Orthorhombic MnPtTe2 from first principles

The starting structure is that of MnTe (P6_3/mmc), with 1/2 of the Mn replaced by Pt in one ordered arrangement.

We optimised the atoms and lattice with plane-wave PBEsol, keeping the symmetry. We then ran the hybrid HSE06 and r2SCAN on the result. For comparison we relaxed it with the machine-learned potential PET-OMat-S.

Computing times, on virtual CPUs of a shared Intel Xeon (Granite Rapids) server
Method | k-points | One run
PBEsol | 7×9×5 | 92 s on 4 CPUs
r2SCAN | 7×9×5 | 4 min on 2 CPUs
HSE06 | 4×5×3 | 2.1 min on 8 CPUs
PET-OMat-S | n/a | under 1 s on 1 CPU
One run is the wall time to compute the 8-atom cell from scratch, at fixed geometry with those k-points, plus any analysis of its bands, orbitals and charges, which differs between methods.

The density of states is a broadened average over interpolated bands, and can be 20% or more from the value at the Fermi level itself. The formation energy's elemental references include antiferromagnetic fcc Mn. Bulk MnPtTe2 was computed with parallel spins. At its relaxed geometry under PBEsol, the lower of two antiparallel starts ends about 25 meV per magnetic atom higher, and no other order was tried.

The crystal is orthorhombic (Pmma). Its primitive cell in POSCAR format:
MnPtTe2
1.0
5.5153 0 0
0 4.1305 0
0 0 7.2376
Mn Te Pt
2 4 2
Direct
0 0.5 0.5
0.5 0.5 0.5
0.75 0 0.3399
0.25 0.5 0.1759
0.75 0.5 0.8241
0.25 0 0.6601
0 0 0
0.5 0 0

Formation energy (eV/atom): PBEsol gives −0.083, PET-OMat-S gives −0.149
Spin moment per atom (μB): PBEsol gives 0.80, HSE06 gives 0.95, r2SCAN gives 0.91
Volume per atom (Å³): PBEsol gives 20.61, PET-OMat-S gives 22.07
Bulk modulus (GPa): PET-OMat-S gives 70
Density of states within 0.4 eV of E_F (states/eV per atom): PBEsol gives 0.72, r2SCAN gives 0.53

It has no band gap in PBEsol, and the states at the Fermi level are mainly Mn d and Te p.

At 0 K, PET-OMat-S finds no imaginary vibration in a supercell of 32 atoms.